Relaxed structures: LiGaO2

In LiGaO2, a fraction x of the Ga atoms was replaced by Al. Every composition used one cell of 12 atoms with 3 of these sites, and the atoms and the lattice relaxed.

LiGaO2 (P4/mmm), relaxed in PBEsol (VASP):
{"group": "P4/mmm", "cell": {"a": 2.958, "c": 3.818}, "sites": [["Ga", "1b", 0, 0, 0.5], ["Li", "1c", 0.5, 0.5, 0], ["O", "1a", 0, 0, 0], ["O", "1d", 0.5, 0.5, 0.5]]}

Li3AlGa2O6 (C2/m), relaxed in PBEsol (VASP):
{"group": "C2/m", "cell": {"a": 8.618, "b": 4.131, "c": 5.608, "beta": 103.64}, "sites": [["Al", "2b", 0, 0.5, 0], ["Ga", "4i", 0.1676, 0, 0.3286], ["Li", "2d", 0, 0.5, 0.5], ["Li", "4i", 0.1656, 0, 0.8321], ["O", "2a", 0, 0, 0], ["O", "2c", 0, 0, 0.5], ["O", "4i", 0.1612, 0.5, 0.3209], ["O", "4i", 0.1626, 0.5, 0.8348]]}

Li3Al2GaO6 (C2/m), relaxed in PBEsol (VASP):
{"group": "C2/m", "cell": {"a": 8.529, "b": 4.08, "c": 5.543, "beta": 103.85}, "sites": [["Al", "4i", 0.166, 0, 0.8378], ["Ga", "2d", 0, 0.5, 0.5], ["Li", "2b", 0, 0.5, 0], ["Li", "4i", 0.1676, 0, 0.3338], ["O", "2a", 0, 0, 0], ["O", "2c", 0, 0, 0.5], ["O", "4i", 0.1709, 0.5, 0.3315], ["O", "4i", 0.1712, 0.5, 0.8438]]}

LiAlO2 (P4/mmm), relaxed in PBEsol (VASP):
{"group": "P4/mmm", "cell": {"a": 2.847, "c": 3.71}, "sites": [["Al", "1b", 0, 0, 0.5], ["Li", "1c", 0.5, 0.5, 0], ["O", "1a", 0, 0, 0], ["O", "1d", 0.5, 0.5, 0.5]]}
